Relaxed structures: W2Mo2Se3Te5

One point defect at a time was put into W2Mo2Se3Te5: Se vacancy (site 2 of 3); Te vacancy (site 5 of 5); W vacancy (next to 6 Te). The perfect cell has 36 atoms. Its lattice was held, and the atoms relaxed.

W2Mo2Se3Te5 (P3m1), relaxed in rev-vdW-DF2 (VASP):
{"group": "P3m1", "cell": {"a": 3.444, "c": 27.422}, "sites": [["Mo", "1b", "1/3", "2/3", 0.3685], ["Mo", "1c", "2/3", "1/3", 0.629], ["Se", "1c", "2/3", "1/3", 0.3096], ["Se", "1c", "2/3", "1/3", 0.8164], ["Se", "1c", "2/3", "1/3", 0.9359], ["Te", "1b", "1/3", "2/3", 0.0555], ["Te", "1b", "1/3", "2/3", 0.1911], ["Te", "1b", "1/3", "2/3", 0.5616], ["Te", "1b", "1/3", "2/3", 0.6965], ["Te", "1c", "2/3", "1/3", 0.4365], ["W", "1b", "1/3", "2/3", 0.8761], ["W", "1c", "2/3", "1/3", 0.1233]]}

A neutral Se vacancy (site 2 of 3) in W2Mo2Se3Te5 (P3m1), 36-atom cell, relaxed in rev-vdW-DF2 (VASP):
{"group": "P31m", "cell": {"a": 5.966, "c": 27.422}, "sites": [["Mo", "1a", 0, 0, 0.3706], ["Mo", "2b", "1/3", "2/3", 0.3704], ["Mo", "3c", 0, 0.6667, 0.6313], ["Se", "1a", 0, 0, 0.0655], ["Se", "1a", 0, 0, 0.6902], ["Se", "2b", "1/3", "2/3", 0.0647], ["Se", "2b", "1/3", "2/3", 0.1838], ["Se", "2b", "1/3", "2/3", 0.6902], ["Te", "1a", 0, 0, 0.5633], ["Te", "2b", "1/3", "2/3", 0.5634], ["Te", "3c", 0, 0.6664, 0.4379], ["Te", "3c", 0, 0.6666, 0.809], ["Te", "3c", 0, 0.6669, 0.9447], ["Te", "3c", 0, 0.6674, 0.3029], ["W", "1a", 0, 0, 0.8769], ["W", "2b", "1/3", "2/3", 0.8769], ["W", "3c", 0, 0.6709, 0.1244]]}

A neutral Te vacancy (site 5 of 5) in W2Mo2Se3Te5 (P3m1), 36-atom cell, relaxed in rev-vdW-DF2 (VASP):
{"group": "P31m", "cell": {"a": 5.966, "c": 27.422}, "sites": [["Mo", "1a", 0, 0, 0.6316], ["Mo", "2b", "1/3", "2/3", 0.6314], ["Mo", "3c", 0, 0.3333, 0.3705], ["Se", "3c", 0, 0.3327, 0.0634], ["Se", "3c", 0, 0.3335, 0.1829], ["Se", "3c", 0, 0.3344, 0.6903], ["Te", "1a", 0, 0, 0.303], ["Te", "1a", 0, 0, 0.4379], ["Te", "1a", 0, 0, 0.8026], ["Te", "2b", "1/3", "2/3", 0.303], ["Te", "2b", "1/3", "2/3", 0.438], ["Te", "2b", "1/3", "2/3", 0.8152], ["Te", "2b", "1/3", "2/3", 0.9442], ["Te", "3c", 0, 0.333, 0.5635], ["W", "1a", 0, 0, 0.1233], ["W", "2b", "1/3", "2/3", 0.1232], ["W", "3c", 0, 0.2911, 0.8785]]}

A neutral W vacancy (next to 6 Te) in W2Mo2Se3Te5 (P3m1), 36-atom cell, spin-polarized, relaxed in rev-vdW-DF2 (VASP):
{"group": "P31m", "cell": {"a": 5.966, "c": 27.422}, "sites": [["Mo", "1a", 0, 0, 0.3711], ["Mo", "2b", "1/3", "2/3", 0.3711], ["Mo", "3c", 0, 0.6657, 0.6314], ["Se", "1a", 0, 0, 0.0648], ["Se", "1a", 0, 0, 0.184], ["Se", "1a", 0, 0, 0.6899], ["Se", "2b", "1/3", "2/3", 0.0645], ["Se", "2b", "1/3", "2/3", 0.1842], ["Se", "2b", "1/3", "2/3", 0.6904], ["Te", "1a", 0, 0, 0.5635], ["Te", "2b", "1/3", "2/3", 0.5633], ["Te", "3c", 0, 0.6667, 0.3036], ["Te", "3c", 0, 0.6667, 0.4386], ["Te", "3c", 0, 0.6838, 0.8093], ["Te", "3c", 0, 0.6839, 0.943], ["W", "2b", "1/3", "2/3", 0.8761], ["W", "3c", 0, 0.6661, 0.1244]]}
